Hexagonal ScNbN2Br2 from first principles

This crystal was modelled from ScNbN2I2 (P-6m2; itself made from WSe2 by substitution) by replacing I by Br.

PBEsol: plane-wave DFT (VASP), gave the structure
MACE-MPA-0: machine-learned potential, relaxed for itself
rSCAN: meta-GGA DFT (VASP), relaxed for itself

Computing times, on virtual CPUs of a shared server
Method | k-points | One run
PBEsol (VASP) | 11×11×3 | 95 s on 1 CPU
rSCAN (VASP) | 11×11×3 | 4 min on 1 CPU
MACE-MPA-0 | n/a | under 1 s on 1 CPU
One run is the wall time to compute the 6-atom cell from scratch, at fixed geometry with those k-points, plus any analysis of its bands, orbitals and charges, which differs between methods.

The density of states is a broadened average over interpolated bands, and can be 20% or more from the value at the Fermi level itself. The formation energy's elemental references include the Br2 molecule.

The crystal is hexagonal (P-6m2). Its primitive cell in extended XYZ format, in Å:
6
Lattice="0 2.9596 1.7087 0 -2.9596 1.7087 10.5812 0 0" pbc="T T T"
N 6.055 -0.987 1.709
N 4.526 -0.987 1.709
Sc 0 -0.987 1.709
Nb 5.291 0.987 1.709
Br 1.78 0.987 1.709
Br 8.801 0.987 1.709

Formation energy (eV/atom): PBEsol gives −0.903, MACE-MPA-0 gives −0.816
Volume per atom (Å³): PBEsol gives 17.84, MACE-MPA-0 gives 18.78, rSCAN gives 18.87
Bulk modulus (GPa): MACE-MPA-0 gives 61
Density of states at E_F (states/eV per atom): PBEsol gives 0.73, rSCAN gives 0.78
Shear modulus (GPa): MACE-MPA-0 gives 16
Highest phonon at Γ (cm⁻¹): MACE-MPA-0 gives 945

It has no band gap in PBEsol, and the states at the Fermi level are mainly Sc d and Nb d.

At 0 K, local-orbital rev-vdW-DF2 in the program CP2K finds no imaginary vibration at the zone centre.